Relaxed structures: AuSn

In AuSn, every Sn atom was replaced by Ga or Ge. Each began in the structure of AuSn, and the atoms and the lattice relaxed within its symmetry.

AuSn (P63/mmc), relaxed in vdW-DF3-opt1 (Quantum ESPRESSO):
{"group": "P6_3/mmc", "cell": {"a": 4.366, "c": 5.6}, "sites": [["Au", "2a", 0, 0, 0], ["Sn", "2c", "1/3", "2/3", 0.25]]}

AuGa (P63/mmc), relaxed in HSE06 (our DFT code):
{"group": "P6_3/mmc", "cell": {"a": 3.878, "c": 5.79}, "sites": [["Au", "2a", 0, 0, 0], ["Ga", "2c", "1/3", "2/3", 0.25]]}

AuGe (P63/mmc), relaxed in PBEsol (our DFT code) (doubtful):
{"group": "P6_3/mmc", "cell": {"a": 4.01, "c": 5.541}, "sites": [["Au", "2a", 0, 0, 0], ["Ge", "2c", "1/3", "2/3", 0.25]]}

AuGe (P63/mmc), relaxed in AM05 (VASP):
{"group": "P6_3/mmc", "cell": {"a": 4.011, "c": 5.53}, "sites": [["Au", "2a", 0, 0, 0], ["Ge", "2c", "1/3", "2/3", 0.25]]}

AuGe (P63/mmc), relaxed in vdW-DF3-opt1 (Quantum ESPRESSO):
{"group": "P6_3/mmc", "cell": {"a": 4.025, "c": 5.601}, "sites": [["Au", "2a", 0, 0, 0], ["Ge", "2c", "1/3", "2/3", 0.25]]}

AuGe (P63/mmc), relaxed in r2SCAN (our DFT code):
{"group": "P6_3/mmc", "cell": {"a": 4.026, "c": 5.596}, "sites": [["Au", "2a", 0, 0, 0], ["Ge", "2c", "1/3", "2/3", 0.25]]}

AuGe (P63/mmc), relaxed in HSE06 (our DFT code):
{"group": "P6_3/mmc", "cell": {"a": 4.05, "c": 5.533}, "sites": [["Au", "2a", 0, 0, 0], ["Ge", "2c", "1/3", "2/3", 0.25]]}

AuGa (P63/mmc), held on the lattice of AuSn, relaxed in PBEsol (our DFT code):
{"group": "P6_3/mmc", "cell": {"a": 4.336, "c": 5.54}, "sites": [["Au", "2a", 0, 0, 0], ["Ga", "2c", "1/3", "2/3", 0.25]]}

AuGa (P63/mmc), held on the lattice of AuSn, relaxed in r2SCAN (our DFT code):
{"group": "P6_3/mmc", "cell": {"a": 4.357, "c": 5.595}, "sites": [["Au", "2a", 0, 0, 0], ["Ga", "2c", "1/3", "2/3", 0.25]]}

AuGa (P63/mmc), held on the lattice of AuSn, relaxed in HSE06 (our DFT code):
{"group": "P6_3/mmc", "cell": {"a": 4.363, "c": 5.582}, "sites": [["Au", "2a", 0, 0, 0], ["Ga", "2c", "1/3", "2/3", 0.25]]}
